Crystal record: ZrTi2NbN4 (P4mm)

The starting structure is that of TiN (Fm-3m), with 1/4 of the Ti replaced by Nb and 1/4 of the Ti replaced by Zr in one ordered arrangement.

The geometry is from PBEsol (our DFT code, 420 eV cutoff) under symmetry constraints. Values from the machine-learned potential MACE-MPA-0, r2SCAN (our DFT code) and PBE (VASP) follow a separate relaxation.

Computing times, on virtual CPUs of a shared Intel Xeon (Granite Rapids) server
Method | k-points | One run
PBEsol (our DFT code) | 11×11×4 | 46 s on 1 CPU
PBE (VASP) | 11×11×4 | not given
r2SCAN (our DFT code) | 11×11×4 | 30 s on 1 CPU
MACE-MPA-0 | n/a | under 1 s on 1 CPU
One run is the wall time to compute the 8-atom cell from scratch, at fixed geometry with those k-points, plus any analysis of its bands, orbitals and charges, which differs between methods.

The density of states is a broadened average over interpolated bands, and can be 20% or more from the value at the Fermi level itself.

data_ZrTi2NbN4
_symmetry_space_group_name_H-M 'P4mm'
_symmetry_Int_Tables_number 99
_cell_length_a 3.081
_cell_length_b 3.081
_cell_length_c 8.685
_cell_angle_alpha 90
_cell_angle_beta 90
_cell_angle_gamma 90
loop_
_atom_site_label
_atom_site_fract_x
_atom_site_fract_y
_atom_site_fract_z
N1 0 0 0.2411
N2 0.5 0.5 0.5067
N3 0 0 0.7579
N4 0.5 0.5 0.9947
Ti1 0 0 0.9961
Ti2 0.5 0.5 0.7603
Zr1 0 0 0.5028
Nb1 0.5 0.5 0.2404

Property | PBEsol | MACE-MPA-0 | r2SCAN | PBE
Formation energy (eV/atom) | −1.698 | −1.537 | −1.700 | −1.526
Volume per atom (Å³) | 10.30 | 10.73 | 10.53 | 10.61
Bulk modulus (GPa) | 292 | 262 | 283 | n/a
Density of states at E_F (states/eV per atom) | 0.41 | n/a | 0.40 | 0.43
Shear modulus (GPa) | 169 | 118 | 167 | n/a
Debye temperature from elasticity (K) | 760 | 642 | 758 | n/a

It has no band gap in PBEsol, and the states at the Fermi level are mainly Ti d and Nb d.

At 0 K, PBEsol in the program Quantum ESPRESSO finds no imaginary vibration at the zone centre.